ScYAl2O6 (Fm-3m)

ScYAl2O6 was derived from LaYAl2O6 (Fm-3m; itself made from LaAlO3 by substitution) by replacing La by Sc.

How was it computed?
VASP relaxed the cell in PBEsol, with PBE PAW potentials (O, Al, Sc_sv, Y_sv), a 520 eV cutoff, Gaussian smearing of 0.02 eV. That geometry also served for rSCAN (VASP). A copy was also relaxed with the machine-learned potential MACE-MPA-0.

Computing times, on virtual CPUs of a shared server
Method | k-points | One run
PBEsol (VASP) | 6×6×6 | 2.2 min on 1 CPU
rSCAN (VASP) | 6×6×6 | 11 min on 1 CPU
MACE-MPA-0 | n/a | under 1 s on 1 CPU
One run is the wall time to compute the 10-atom cell from scratch, at fixed geometry with those k-points, plus any analysis of its bands, orbitals and charges, which differs between methods.

A machine-learned potential finds that this structure, once disturbed, distorts and gains at least 220 meV per atom.

Where are the atoms?
data_ScYAl2O6
_symmetry_space_group_name_H-M 'Fm-3m'
_symmetry_Int_Tables_number 225
_cell_length_a 7.291
_cell_length_b 7.291
_cell_length_c 7.291
_cell_angle_alpha 90
_cell_angle_beta 90
_cell_angle_gamma 90
loop_
_atom_site_label
_atom_site_fract_x
_atom_site_fract_y
_atom_site_fract_z
O1 0 0.25 0.25
Al1 0.25 0.25 0.25
Y1 0 0 0
Sc1 0 0 0.5

What does the calculation predict?
Property | Method and value
Band gap (eV) | PBEsol gives 1.74, rSCAN gives 2.12
Formation energy (eV/atom) | PBEsol gives −3.162, MACE-MPA-0 gives −3.170
Volume per atom (Å³) | PBEsol gives 9.69, MACE-MPA-0 gives 9.91
Bulk modulus (GPa) | MACE-MPA-0 gives 202
Harmonic-mean electron mass (m_e) | PBEsol gives 0.630, rSCAN gives 0.706

In PBEsol the gap is direct; the valence edge is mainly O p; the conduction edge is mainly Sc d.

What is known of its stability?
At 0 K, MACE-MPA-0 finds it unstable, with imaginary vibration at the zone centre (down to 332i cm⁻¹).